Relaxed structures: CuRh2Se4

Biaxial strain was applied to CuRh2Se4 in the (001) plane. Positive strain is tensile. Indices refer to the conventional cell of the ordered crystal (Fd-3m). The atoms and the rest of the lattice relaxed, so that the only stress is the imposed one.

CuRh2Se4 (Fd-3m), -1.6% biaxial strain in the (001) plane, relaxed in r2SCAN (VASP):
{"group": "I4_1/amd", "origin": 2, "cell": {"a": 7.172, "c": 10.484}, "sites": [["Cu", "4b", 0, 0.25, 0.375], ["Rh", "8c", 0, 0, 0], ["Se", "16h", 0, 0.0129, 0.763]]}

CuRh2Se4 (Fd-3m), -1.6% biaxial strain in the (001) plane, relaxed in PBEsol (VASP):
{"group": "I4_1/amd", "origin": 2, "cell": {"a": 7.116, "c": 10.413}, "sites": [["Cu", "4b", 0, 0.25, 0.375], ["Rh", "8c", 0, 0, 0], ["Se", "16h", 0, 0.013, 0.7634]]}

CuRh2Se4 (Fd-3m), -0.8% biaxial strain in the (001) plane, relaxed in r2SCAN (VASP):
{"group": "I4_1/amd", "origin": 2, "cell": {"a": 7.23, "c": 10.395}, "sites": [["Cu", "4b", 0, 0.25, 0.375], ["Rh", "8c", 0, 0, 0], ["Se", "16h", 0, 0.0155, 0.761]]}

CuRh2Se4 (Fd-3m), -0.8% biaxial strain in the (001) plane, relaxed in PBEsol (VASP):
{"group": "I4_1/amd", "origin": 2, "cell": {"a": 7.174, "c": 10.319}, "sites": [["Cu", "4b", 0, 0.25, 0.375], ["Rh", "8c", 0, 0, 0], ["Se", "16h", 0, 0.0157, 0.7613]]}

CuRh2Se4 (Fd-3m), +0.8% biaxial strain in the (001) plane, relaxed in r2SCAN (VASP):
{"group": "I4_1/amd", "origin": 2, "cell": {"a": 7.347, "c": 10.221}, "sites": [["Cu", "4b", 0, 0.25, 0.375], ["Rh", "8c", 0, 0, 0], ["Se", "16h", 0, 0.0205, 0.7571]]}

CuRh2Se4 (Fd-3m), +0.8% biaxial strain in the (001) plane, relaxed in PBEsol (VASP):
{"group": "I4_1/amd", "origin": 2, "cell": {"a": 7.289, "c": 10.135}, "sites": [["Cu", "4b", 0, 0.25, 0.375], ["Rh", "8c", 0, 0, 0], ["Se", "16h", 0, 0.0211, 0.7571]]}

CuRh2Se4 (Fd-3m), +1.6% biaxial strain in the (001) plane, relaxed in r2SCAN (VASP):
{"group": "I4_1/amd", "origin": 2, "cell": {"a": 7.405, "c": 10.135}, "sites": [["Cu", "4b", 0, 0.25, 0.375], ["Rh", "8c", 0, 0, 0], ["Se", "16h", 0, 0.023, 0.7552]]}

CuRh2Se4 (Fd-3m), +1.6% biaxial strain in the (001) plane, relaxed in PBEsol (VASP):
{"group": "I4_1/amd", "origin": 2, "cell": {"a": 7.347, "c": 10.044}, "sites": [["Cu", "4b", 0, 0.25, 0.375], ["Rh", "8c", 0, 0, 0], ["Se", "16h", 0, 0.0236, 0.7551]]}

CuRh2Se4 (Fd-3m), +1.6% biaxial strain in the (001) plane, other dimensions held, relaxed in r2SCAN (VASP):
{"group": "I4_1/amd", "origin": 2, "cell": {"a": 7.405, "c": 10.308}, "sites": [["Cu", "4b", 0, 0.25, 0.375], ["Rh", "8c", 0, 0, 0], ["Se", "16h", 0, 0.0217, 0.7579]]}

CuRh2Se4 (Fd-3m), +1.6% biaxial strain in the (001) plane, other dimensions held, relaxed in PBEsol (VASP):
{"group": "I4_1/amd", "origin": 2, "cell": {"a": 7.347, "c": 10.227}, "sites": [["Cu", "4b", 0, 0.25, 0.375], ["Rh", "8c", 0, 0, 0], ["Se", "16h", 0, 0.0223, 0.7581]]}
